Relaxed structures: In2O3

Biaxial strain was applied to In2O3 in the (11-20) plane. Positive strain is tensile. The atoms and the rest of the lattice relaxed, so that the only stress is the imposed one.

In2O3 (R-3c), -1% biaxial strain in the (11-20) plane, relaxed in PBEsol (VASP):
{"group": "C2/c", "cell": {"a": 9.462, "b": 5.57, "c": 5.745, "beta": 123.3}, "sites": [["In", "8f", 0.1073, 0.2508, 0.0741], ["O", "4e", 0, 0.0442, 0.25], ["O", "8f", 0.1478, 0.3985, 0.7494]]}

In2O3 (R-3c), +1% biaxial strain in the (11-20) plane, relaxed in PBEsol (VASP):
{"group": "C2/c", "cell": {"a": 9.653, "b": 5.466, "c": 5.861, "beta": 123.3}, "sites": [["In", "8f", 0.1076, 0.2492, 0.0705], ["O", "4e", 0, 0.0474, 0.25], ["O", "8f", 0.148, 0.3974, 0.7506]]}

In2O3 (R-3c), +2% biaxial strain in the (11-20) plane, relaxed in PBEsol (VASP):
{"group": "C2/c", "cell": {"a": 9.749, "b": 5.414, "c": 5.919, "beta": 123.3}, "sites": [["In", "8f", 0.1078, 0.2484, 0.0687], ["O", "4e", 0, 0.049, 0.25], ["O", "8f", 0.1482, 0.3969, 0.7512]]}

In2O3 (R-3c), +2% biaxial strain in the (11-20) plane, other dimensions held, relaxed in PBEsol (VASP):
{"group": "C2/c", "cell": {"a": 9.749, "b": 5.518, "c": 5.919, "beta": 123.3}, "sites": [["In", "8f", 0.1072, 0.2492, 0.0693], ["O", "4e", 0, 0.0473, 0.25], ["O", "8f", 0.1482, 0.3978, 0.7507]]}
